Relaxed structures: CaZrO3

In CaZrO3, every Zr atom was replaced by Ti or Hf. Each began in the structure of CaZrO3, and the atoms and the lattice relaxed within its symmetry.

CaZrO3 (R-3), relaxed in MS-PBEl (VASP):
{"group": "R-3", "cell": {"a": 5.619, "c": 15.422}, "sites": [["Ca", "6c", 0, 0, 0.1387], ["O", "18f", 0.0199, 0.6278, 0.9235], ["Zr", "6c", 0, 0, 0.3513]]}

CaZrO3 (R-3), relaxed in PBEsol+U (SIESTA):
{"group": "R-3", "cell": {"a": 5.567, "c": 15.092}, "sites": [["Ca", "6c", 0, 0, 0.1379], ["O", "18f", 0.0231, 0.6308, 0.9225], ["Zr", "6c", 0, 0, 0.3519]]}

CaTiO3 (R-3), relaxed in MS-PBEl (VASP):
{"group": "R-3", "cell": {"a": 5.333, "c": 15.243}, "sites": [["Ca", "6c", 0, 0, 0.1363], ["O", "18f", 0.0106, 0.6102, 0.9259], ["Ti", "6c", 0, 0, 0.3478]]}

CaHfO3 (R-3), relaxed in MS-PBEl (VASP):
{"group": "R-3", "cell": {"a": 5.562, "c": 15.429}, "sites": [["Ca", "6c", 0, 0, 0.1381], ["Hf", "6c", 0, 0, 0.3486], ["O", "18f", 0.0188, 0.3937, 0.9243]]}

CaHfO3 (R-3), relaxed in PBEsol+U (SIESTA):
{"group": "R-3", "cell": {"a": 5.524, "c": 15.107}, "sites": [["Ca", "6c", 0, 0, 0.1373], ["Hf", "6c", 0, 0, 0.35], ["O", "18f", 0.0217, 0.6282, 0.923]]}

CaTiO3 (R-3), held on the lattice of CaZrO3, relaxed in r2SCAN (our DFT code):
{"group": "R-3", "cell": {"a": 5.58, "c": 15.201}, "sites": [["Ca", "6c", 0, 0, 0.1381], ["O", "18f", 0.0009, 0.3938, 0.9256], ["Ti", "6c", 0, 0, 0.3563]]}

CaTiO3 (R-3), held on the lattice of CaZrO3, relaxed in PBEsol (our DFT code):
{"group": "R-3", "cell": {"a": 5.554, "c": 15.097}, "sites": [["Ca", "6c", 0, 0, 0.1379], ["O", "18f", 0.0027, 0.6074, 0.9255], ["Ti", "6c", 0, 0, 0.3557]]}

CaTiO3 (R-3), held on the lattice of CaZrO3, relaxed in MS-PBEl (VASP):
{"group": "R-3", "cell": {"a": 5.619, "c": 15.423}, "sites": [["Ca", "6c", 0, 0, 0.1371], ["O", "18f", 0.0047, 0.3974, 0.9269], ["Ti", "6c", 0, 0, 0.3521]]}

CaTiO3 (R-3), held on the lattice of CaZrO3, relaxed in PBEsol+U (SIESTA):
{"group": "R-3", "cell": {"a": 5.567, "c": 15.091}, "sites": [["Ca", "6c", 0, 0, 0.1354], ["O", "18f", 0.0114, 0.3989, 0.9261], ["Ti", "6c", 0, 0, 0.3495]]}
